Relaxed structures: Zn2STe

Films of Zn2STe with (11-20) faces were cut to different thicknesses. Each has the bulk's composition, and bare surfaces. Indices refer to the conventional cell of the ordered crystal (R3m). On the cubic axes of the simpler crystal in which S and Te aren't told apart, (11-20) is of the type {110}. The in-plane lattice was held at the bulk's, and all atoms relaxed.

Zn2STe (R3m), relaxed in WC (SIESTA):
{"group": "R3m", "cell": {"a": 4.08, "c": 20.092}, "sites": [["S", "3a", 0, 0, 0.1241], ["Te", "3a", 0, 0, 0.6267], ["Zn", "3a", 0, 0, 0.24], ["Zn", "3a", 0, 0, 0.7592]]}

The (11-20) surface of Zn2STe (R3m), 4.0 Å film, relaxed in r2SCAN (VASP):
8
Lattice="7.0619 -0.0018 0 -2.349 6.6545 0 0 0 15.0199" pbc="T T F"
Te 6.064 0.7 6.084
S 1.364 4.031 6.59
Zn 1.058 1.845 7.169
Zn 3.293 5.065 7.226
Zn 4.467 1.738 7.794
Zn -0.117 5.172 7.851
S 2.539 0.704 8.43
Te 4.889 4.027 8.936

The (11-20) surface of Zn2STe (R3m), 4.0 Å film, relaxed in WC (SIESTA):
8
Lattice="7.1005 0.0082 0 -2.3525 6.6643 0 0 0 15.0199" pbc="T T F"
Te 6.103 0.716 6.051
S 1.377 4.037 6.509
Zn 1.081 1.848 7.203
Zn 3.298 5.08 7.24
Zn 4.475 1.748 7.78
Zn -0.095 5.18 7.817
S 2.553 0.705 8.511
Te 4.927 4.048 8.969

The (11-20) surface of Zn2STe (R3m), 6.1 Å film, relaxed in r2SCAN (VASP):
12
Lattice="7.0619 -0.0018 0 -2.349 6.6545 0 0 0 17.0398" pbc="T T F"
Te 5.895 0.867 6.164
S 1.232 4.082 6.544
Zn 3.236 5.074 6.823
Zn 1.089 1.843 6.999
S 2.485 0.732 8.52
Zn 4.766 1.445 8.52
Te 4.875 4.067 8.52
Zn 0.304 4.948 8.52
Zn 1.089 1.843 10.041
Zn 3.236 5.074 10.217
S 1.232 4.082 10.496
Te 5.895 0.867 10.876

The (11-20) surface of Zn2STe (R3m), 6.1 Å film, relaxed in WC (SIESTA):
12
Lattice="7.1005 0.0082 0 -2.3525 6.6643 0 0 0 17.0398" pbc="T T F"
Te 5.919 0.901 6.13
S 1.217 4.107 6.499
Zn 3.246 5.095 6.837
Zn 1.114 1.848 7.001
S 2.52 0.718 8.52
Zn 4.812 1.417 8.52
Te 4.919 4.064 8.52
Zn 0.335 4.94 8.52
Zn 1.114 1.848 10.038
Zn 3.246 5.095 10.203
S 1.217 4.107 10.541
Te 5.919 0.901 10.91

The (11-20) surface of Zn2STe (R3m), 8.1 Å film, relaxed in r2SCAN (VASP):
16
Lattice="7.0619 -0.0018 0 -2.349 6.6545 0 0 0 19.0596" pbc="T T F"
Te 5.929 0.853 6.019
S 1.216 4.098 6.624
Zn 3.209 5.133 6.904
Zn 1.02 1.856 7.088
Zn 4.683 1.494 8.242
S 2.454 0.764 8.536
Zn 0.235 5.002 8.51
Te 4.81 4.085 8.605
Te 5.985 0.757 10.455
Zn 1.409 1.675 10.55
S 1.28 4.091 10.523
Zn 3.508 4.821 10.817
Zn -0.154 5.183 11.972
Zn 4.384 1.805 12.156
S 2.391 0.77 12.436
Te 4.755 4.18 13.041

The (11-20) surface of Zn2STe (R3m), 8.1 Å film, relaxed in WC (SIESTA):
16
Lattice="7.1005 0.0082 0 -2.3525 6.6643 0 0 0 19.0596" pbc="T T F"
Te 5.961 0.863 5.961
S 1.212 4.121 6.576
Zn 3.22 5.161 6.971
Zn 1.001 1.869 7.127
Zn 4.702 1.494 8.187
Zn 0.278 5.006 8.5
S 2.48 0.762 8.551
Te 4.864 4.088 8.656
Te 6.04 0.756 10.404
S 1.304 4.094 10.509
Zn 1.454 1.674 10.56
Zn 3.526 4.826 10.873
Zn -0.175 5.201 11.933
Zn 4.396 1.828 12.088
S 2.389 0.789 12.484
Te 4.785 4.195 13.099
